Relaxed structures: Rb2HfCl2I4

A uniaxial stress strained Rb2HfCl2I4 along [100]. Positive strain is tensile. Indices refer to the conventional cell of the ordered crystal (C2/m). The atoms and the rest of the lattice relaxed, so that the only stress is the imposed one.

Rb2HfCl2I4 (C2/m), relaxed in HSEsol (our DFT code):
{"group": "C2/m", "cell": {"a": 12.847, "b": 8.075, "c": 6.524, "beta": 99.4}, "sites": [["Cl", "4i", 0.1474, 0, 0.2798], ["Hf", "2a", 0, 0, 0], ["I", "8j", 0.1002, 0.2502, 0.7958], ["Rb", "4i", 0.1609, 0.5, 0.2879]]}

Rb2HfCl2I4 (C2/m), relaxed in vdW-DF-cx (SIESTA):
{"group": "C2/m", "cell": {"a": 12.879, "b": 8.08, "c": 6.473, "beta": 98.15}, "sites": [["Cl", "4i", 0.1458, 0, 0.2804], ["Hf", "2a", 0, 0, 0], ["I", "8j", 0.1024, 0.2514, 0.7909], ["Rb", "4i", 0.158, 0.5, 0.2867]]}

Rb2HfCl2I4 (C2/m), -1% uniaxial strain along [100], relaxed in HSE06 (our DFT code):
{"group": "C2/m", "cell": {"a": 13.055, "b": 8.291, "c": 6.86, "beta": 101.51}, "sites": [["Cl", "4i", 0.1513, 0, 0.2706], ["Hf", "2a", 0, 0, 0], ["I", "8j", 0.0944, 0.2461, 0.8017], ["Rb", "4i", 0.167, 0.5, 0.2737]]}

Rb2HfCl2I4 (C2/m), -1% uniaxial strain along [100], relaxed in PBEsol (our DFT code):
{"group": "C2/m", "cell": {"a": 12.683, "b": 8.065, "c": 6.501, "beta": 99.15}, "sites": [["Cl", "4i", 0.1489, 0, 0.2809], ["Hf", "2a", 0, 0, 0], ["I", "8j", 0.1015, 0.2508, 0.7941], ["Rb", "4i", 0.1593, 0.5, 0.2885]]}

Rb2HfCl2I4 (C2/m), -1% uniaxial strain along [100], relaxed in r2SCAN (our DFT code):
{"group": "C2/m", "cell": {"a": 12.909, "b": 8.208, "c": 6.601, "beta": 98.91}, "sites": [["Cl", "4i", 0.1466, 0, 0.2775], ["Hf", "2a", 0, 0, 0], ["I", "8j", 0.1009, 0.2489, 0.7958], ["Rb", "4i", 0.16, 0.5, 0.2925]]}

Rb2HfCl2I4 (C2/m), -1% uniaxial strain along [100], relaxed in HSEsol (our DFT code):
{"group": "C2/m", "cell": {"a": 12.717, "b": 8.096, "c": 6.536, "beta": 99.33}, "sites": [["Cl", "4i", 0.1486, 0, 0.279], ["Hf", "2a", 0, 0, 0], ["I", "8j", 0.1007, 0.2499, 0.7957], ["Rb", "4i", 0.1602, 0.5, 0.2877]]}

Rb2HfCl2I4 (C2/m), -1% uniaxial strain along [100], relaxed in vdW-DF-cx (SIESTA):
{"group": "C2/m", "cell": {"a": 12.745, "b": 8.1, "c": 6.48, "beta": 98.08}, "sites": [["Cl", "4i", 0.1468, 0, 0.2803], ["Hf", "2a", 0, 0, 0], ["I", "8j", 0.1031, 0.2511, 0.7911], ["Rb", "4i", 0.1569, 0.5, 0.2866]]}

Rb2HfCl2I4 (C2/m), -0.5% uniaxial strain along [100], relaxed in HSE06 (our DFT code):
{"group": "C2/m", "cell": {"a": 13.12, "b": 8.28, "c": 6.851, "beta": 101.5}, "sites": [["Cl", "4i", 0.1505, 0, 0.2711], ["Hf", "2a", 0, 0, 0], ["I", "8j", 0.0943, 0.2463, 0.8017], ["Rb", "4i", 0.1672, 0.5, 0.2739]]}

Rb2HfCl2I4 (C2/m), -0.5% uniaxial strain along [100], relaxed in PBEsol (our DFT code):
{"group": "C2/m", "cell": {"a": 12.747, "b": 8.054, "c": 6.496, "beta": 99.2}, "sites": [["Cl", "4i", 0.1484, 0, 0.2813], ["Hf", "2a", 0, 0, 0], ["I", "8j", 0.1012, 0.251, 0.7942], ["Rb", "4i", 0.1596, 0.5, 0.2885]]}

Rb2HfCl2I4 (C2/m), -0.5% uniaxial strain along [100], relaxed in r2SCAN (our DFT code):
{"group": "C2/m", "cell": {"a": 12.974, "b": 8.198, "c": 6.596, "beta": 98.96}, "sites": [["Cl", "4i", 0.146, 0, 0.2779], ["Hf", "2a", 0, 0, 0], ["I", "8j", 0.1006, 0.2491, 0.796], ["Rb", "4i", 0.1603, 0.5, 0.2925]]}

Rb2HfCl2I4 (C2/m), -0.5% uniaxial strain along [100], relaxed in HSEsol (our DFT code):
{"group": "C2/m", "cell": {"a": 12.781, "b": 8.085, "c": 6.53, "beta": 99.36}, "sites": [["Cl", "4i", 0.148, 0, 0.2794], ["Hf", "2a", 0, 0, 0], ["I", "8j", 0.1004, 0.2501, 0.7958], ["Rb", "4i", 0.1606, 0.5, 0.2878]]}

Rb2HfCl2I4 (C2/m), -0.5% uniaxial strain along [100], relaxed in vdW-DF-cx (SIESTA):
{"group": "C2/m", "cell": {"a": 12.809, "b": 8.09, "c": 6.477, "beta": 98.13}, "sites": [["Cl", "4i", 0.1464, 0, 0.2804], ["Hf", "2a", 0, 0, 0], ["I", "8j", 0.1028, 0.2512, 0.791], ["Rb", "4i", 0.1574, 0.5, 0.2866]]}

Rb2HfCl2I4 (C2/m), +0.5% uniaxial strain along [100], relaxed in HSE06 (our DFT code):
{"group": "C2/m", "cell": {"a": 13.246, "b": 8.247, "c": 6.75, "beta": 100.15}, "sites": [["Cl", "4i", 0.1459, 0, 0.2731], ["Hf", "2a", 0, 0, 0], ["I", "8j", 0.0964, 0.2471, 0.8003], ["Rb", "4i", 0.1646, 0.5, 0.2812]]}

Rb2HfCl2I4 (C2/m), +0.5% uniaxial strain along [100], relaxed in PBEsol (our DFT code):
{"group": "C2/m", "cell": {"a": 12.875, "b": 8.034, "c": 6.486, "beta": 99.31}, "sites": [["Cl", "4i", 0.1472, 0, 0.282], ["Hf", "2a", 0, 0, 0], ["I", "8j", 0.1005, 0.2512, 0.7943], ["Rb", "4i", 0.1603, 0.5, 0.2887]]}

Rb2HfCl2I4 (C2/m), +0.5% uniaxial strain along [100], relaxed in r2SCAN (our DFT code):
{"group": "C2/m", "cell": {"a": 13.105, "b": 8.179, "c": 6.586, "beta": 99.05}, "sites": [["Cl", "4i", 0.1448, 0, 0.2787], ["Hf", "2a", 0, 0, 0], ["I", "8j", 0.1001, 0.2493, 0.7962], ["Rb", "4i", 0.1609, 0.5, 0.2928]]}

Rb2HfCl2I4 (C2/m), +0.5% uniaxial strain along [100], relaxed in HSEsol (our DFT code):
{"group": "C2/m", "cell": {"a": 12.91, "b": 8.066, "c": 6.52, "beta": 99.46}, "sites": [["Cl", "4i", 0.1468, 0, 0.2801], ["Hf", "2a", 0, 0, 0], ["I", "8j", 0.0998, 0.2504, 0.7959], ["Rb", "4i", 0.1612, 0.5, 0.2878]]}

Rb2HfCl2I4 (C2/m), +0.5% uniaxial strain along [100], relaxed in vdW-DF-cx (SIESTA):
{"group": "C2/m", "cell": {"a": 12.938, "b": 8.072, "c": 6.47, "beta": 98.23}, "sites": [["Cl", "4i", 0.1454, 0, 0.2806], ["Hf", "2a", 0, 0, 0], ["I", "8j", 0.102, 0.2514, 0.791], ["Rb", "4i", 0.1583, 0.5, 0.2869]]}

Rb2HfCl2I4 (C2/m), +1% uniaxial strain along [100], relaxed in HSE06 (our DFT code):
{"group": "C2/m", "cell": {"a": 13.317, "b": 8.253, "c": 6.829, "beta": 101.54}, "sites": [["Cl", "4i", 0.1483, 0, 0.2726], ["Hf", "2a", 0, 0, 0], ["I", "8j", 0.0938, 0.2467, 0.802], ["Rb", "4i", 0.168, 0.5, 0.274]]}

Rb2HfCl2I4 (C2/m), +1% uniaxial strain along [100], relaxed in PBEsol (our DFT code):
{"group": "C2/m", "cell": {"a": 12.939, "b": 8.025, "c": 6.482, "beta": 99.36}, "sites": [["Cl", "4i", 0.1466, 0, 0.2824], ["Hf", "2a", 0, 0, 0], ["I", "8j", 0.1002, 0.2513, 0.7944], ["Rb", "4i", 0.1606, 0.5, 0.2887]]}

Rb2HfCl2I4 (C2/m), +1% uniaxial strain along [100], relaxed in r2SCAN (our DFT code):
{"group": "C2/m", "cell": {"a": 13.17, "b": 8.169, "c": 6.581, "beta": 99.13}, "sites": [["Cl", "4i", 0.1443, 0, 0.2792], ["Hf", "2a", 0, 0, 0], ["I", "8j", 0.0998, 0.2494, 0.7965], ["Rb", "4i", 0.1612, 0.5, 0.2929]]}

Rb2HfCl2I4 (C2/m), +1% uniaxial strain along [100], relaxed in HSEsol (our DFT code):
{"group": "C2/m", "cell": {"a": 12.974, "b": 8.058, "c": 6.513, "beta": 99.48}, "sites": [["Cl", "4i", 0.1461, 0, 0.2806], ["Hf", "2a", 0, 0, 0], ["I", "8j", 0.0996, 0.2505, 0.796], ["Rb", "4i", 0.1615, 0.5, 0.2881]]}

Rb2HfCl2I4 (C2/m), +1% uniaxial strain along [100], relaxed in vdW-DF-cx (SIESTA):
{"group": "C2/m", "cell": {"a": 13.003, "b": 8.064, "c": 6.468, "beta": 98.28}, "sites": [["Cl", "4i", 0.1449, 0, 0.2807], ["Hf", "2a", 0, 0, 0], ["I", "8j", 0.1017, 0.2515, 0.791], ["Rb", "4i", 0.1586, 0.5, 0.287]]}

Rb2HfCl2I4 (C2/m), +1% uniaxial strain along [100], other dimensions held, relaxed in HSE06 (our DFT code):
{"group": "C2/m", "cell": {"a": 13.315, "b": 8.268, "c": 6.803, "beta": 100.89}, "sites": [["Cl", "4i", 0.1471, 0, 0.2717], ["Hf", "2a", 0, 0, 0], ["I", "8j", 0.0945, 0.2466, 0.801], ["Rb", "4i", 0.1674, 0.5, 0.2752]]}

Rb2HfCl2I4 (C2/m), +1% uniaxial strain along [100], other dimensions held, relaxed in PBEsol (our DFT code):
{"group": "C2/m", "cell": {"a": 12.939, "b": 8.041, "c": 6.494, "beta": 99.35}, "sites": [["Cl", "4i", 0.1467, 0, 0.2817], ["Hf", "2a", 0, 0, 0], ["I", "8j", 0.1001, 0.2511, 0.7946], ["Rb", "4i", 0.1608, 0.5, 0.2883]]}

Rb2HfCl2I4 (C2/m), +1% uniaxial strain along [100], other dimensions held, relaxed in r2SCAN (our DFT code):
{"group": "C2/m", "cell": {"a": 13.17, "b": 8.188, "c": 6.592, "beta": 99.07}, "sites": [["Cl", "4i", 0.1442, 0, 0.2784], ["Hf", "2a", 0, 0, 0], ["I", "8j", 0.0997, 0.2491, 0.7965], ["Rb", "4i", 0.1614, 0.5, 0.2921]]}

Rb2HfCl2I4 (C2/m), +1% uniaxial strain along [100], other dimensions held, relaxed in HSEsol (our DFT code):
{"group": "C2/m", "cell": {"a": 12.975, "b": 8.075, "c": 6.526, "beta": 99.5}, "sites": [["Cl", "4i", 0.1463, 0, 0.2799], ["Hf", "2a", 0, 0, 0], ["I", "8j", 0.0994, 0.2501, 0.7962], ["Rb", "4i", 0.1617, 0.5, 0.2874]]}

Rb2HfCl2I4 (C2/m), +1% uniaxial strain along [100], other dimensions held, relaxed in vdW-DF-cx (SIESTA):
{"group": "C2/m", "cell": {"a": 13.003, "b": 8.077, "c": 6.476, "beta": 98.21}, "sites": [["Cl", "4i", 0.1448, 0, 0.2801], ["Hf", "2a", 0, 0, 0], ["I", "8j", 0.1016, 0.2513, 0.7911], ["Rb", "4i", 0.1586, 0.5, 0.2867]]}
